Relaxed structures: CoGa2Al6

In CoGa2Al6, every Co atom was replaced by Ru, Rh or Ir. Each began in the structure of CoGa2Al6, and the atoms and the lattice relaxed within its symmetry.

CoGa2Al6 (P-62m), relaxed in r2SCAN:
{"group": "P-62m", "cell": {"a": 6.788, "c": 3.528}, "sites": [["Al", "3f", 0, 0.637, 0], ["Al", "3g", 0, 0.245, 0.5], ["Co", "1a", 0, 0, 0], ["Ga", "2d", "1/3", "2/3", 0.5]]}

CoGa2Al6 (P-62m), relaxed in PBEsol:
{"group": "P-62m", "cell": {"a": 6.803, "c": 3.503}, "sites": [["Al", "3f", 0, 0.6345, 0], ["Al", "3g", 0, 0.2463, 0.5], ["Co", "1a", 0, 0, 0], ["Ga", "2d", "1/3", "2/3", 0.5]]}

CoGa2Al6 (P-62m), relaxed in r2SCAN+rVV10:
{"group": "P-62m", "cell": {"a": 6.78, "c": 3.509}, "sites": [["Al", "3f", 0, 0.636, 0], ["Al", "3g", 0, 0.2458, 0.5], ["Co", "1a", 0, 0, 0], ["Ga", "2d", "1/3", "2/3", 0.5]]}

CoGa2Al6 (P-62m), relaxed in HSE03+SOC:
{"group": "P-62m", "cell": {"a": 6.829, "c": 3.524}, "sites": [["Al", "3f", 0, 0.639, 0], ["Al", "3g", 0, 0.2437, 0.5], ["Co", "1a", 0, 0, 0], ["Ga", "2d", "1/3", "2/3", 0.5]]}

CoGa2Al6 (P-62m), relaxed in HSE06:
{"group": "P-62m", "cell": {"a": 6.832, "c": 3.508}, "sites": [["Al", "3f", 0, 0.6391, 0], ["Al", "3g", 0, 0.2442, 0.5], ["Co", "1a", 0, 0, 0], ["Ga", "2d", "1/3", "2/3", 0.5]]}

RuGa2Al6 (P-62m), relaxed in PBEsol:
{"group": "P-62m", "cell": {"a": 7.099, "c": 3.264}, "sites": [["Al", "3f", 0, 0.6309, 0], ["Al", "3g", 0, 0.2728, 0.5], ["Ga", "2d", "1/3", "2/3", 0.5], ["Ru", "1a", 0, 0, 0]]}

RuGa2Al6 (P-62m), relaxed in r2SCAN+rVV10:
{"group": "P-62m", "cell": {"a": 7.09, "c": 3.246}, "sites": [["Al", "3f", 0, 0.6312, 0], ["Al", "3g", 0, 0.2741, 0.5], ["Ga", "2d", "1/3", "2/3", 0.5], ["Ru", "1a", 0, 0, 0]]}

RuGa2Al6 (P-62m), relaxed in HSE03+SOC:
{"group": "P-62m", "cell": {"a": 7.124, "c": 3.278}, "sites": [["Al", "3f", 0, 0.6323, 0], ["Al", "3g", 0, 0.271, 0.5], ["Ga", "2d", "1/3", "2/3", 0.5], ["Ru", "1a", 0, 0, 0]]}

RuGa2Al6 (P-62m), relaxed in HSE06:
{"group": "P-62m", "cell": {"a": 7.117, "c": 3.274}, "sites": [["Al", "3f", 0, 0.6322, 0], ["Al", "3g", 0, 0.2711, 0.5], ["Ga", "2d", "1/3", "2/3", 0.5], ["Ru", "1a", 0, 0, 0]]}

RhGa2Al6 (P-62m), relaxed in PBEsol:
{"group": "P-62m", "cell": {"a": 6.909, "c": 3.526}, "sites": [["Al", "3f", 0, 0.6257, 0], ["Al", "3g", 0, 0.2602, 0.5], ["Ga", "2d", "1/3", "2/3", 0.5], ["Rh", "1a", 0, 0, 0]]}

RhGa2Al6 (P-62m), relaxed in r2SCAN+rVV10:
{"group": "P-62m", "cell": {"a": 6.901, "c": 3.516}, "sites": [["Al", "3f", 0, 0.6266, 0], ["Al", "3g", 0, 0.261, 0.5], ["Ga", "2d", "1/3", "2/3", 0.5], ["Rh", "1a", 0, 0, 0]]}

RhGa2Al6 (P-62m), relaxed in HSE03+SOC:
{"group": "P-62m", "cell": {"a": 6.943, "c": 3.54}, "sites": [["Al", "3f", 0, 0.6287, 0], ["Al", "3g", 0, 0.2587, 0.5], ["Ga", "2d", "1/3", "2/3", 0.5], ["Rh", "1a", 0, 0, 0]]}

RhGa2Al6 (P-62m), relaxed in HSE06:
{"group": "P-62m", "cell": {"a": 6.942, "c": 3.53}, "sites": [["Al", "3f", 0, 0.6288, 0], ["Al", "3g", 0, 0.2591, 0.5], ["Ga", "2d", "1/3", "2/3", 0.5], ["Rh", "1a", 0, 0, 0]]}

IrGa2Al6 (P-62m), relaxed in PBEsol:
{"group": "P-62m", "cell": {"a": 6.9, "c": 3.573}, "sites": [["Al", "3f", 0, 0.626, 0], ["Al", "3g", 0, 0.2597, 0.5], ["Ga", "2d", "1/3", "2/3", 0.5], ["Ir", "1a", 0, 0, 0]]}

IrGa2Al6 (P-62m), relaxed in r2SCAN+rVV10:
{"group": "P-62m", "cell": {"a": 6.883, "c": 3.579}, "sites": [["Al", "3f", 0, 0.6271, 0], ["Al", "3g", 0, 0.2597, 0.5], ["Ga", "2d", "1/3", "2/3", 0.5], ["Ir", "1a", 0, 0, 0]]}

IrGa2Al6 (P-62m), relaxed in HSE03+SOC:
{"group": "P-62m", "cell": {"a": 6.925, "c": 3.601}, "sites": [["Al", "3f", 0, 0.6294, 0], ["Al", "3g", 0, 0.2573, 0.5], ["Ga", "2d", "1/3", "2/3", 0.5], ["Ir", "1a", 0, 0, 0]]}

IrGa2Al6 (P-62m), relaxed in HSE06:
{"group": "P-62m", "cell": {"a": 6.929, "c": 3.585}, "sites": [["Al", "3f", 0, 0.6294, 0], ["Al", "3g", 0, 0.2581, 0.5], ["Ga", "2d", "1/3", "2/3", 0.5], ["Ir", "1a", 0, 0, 0]]}
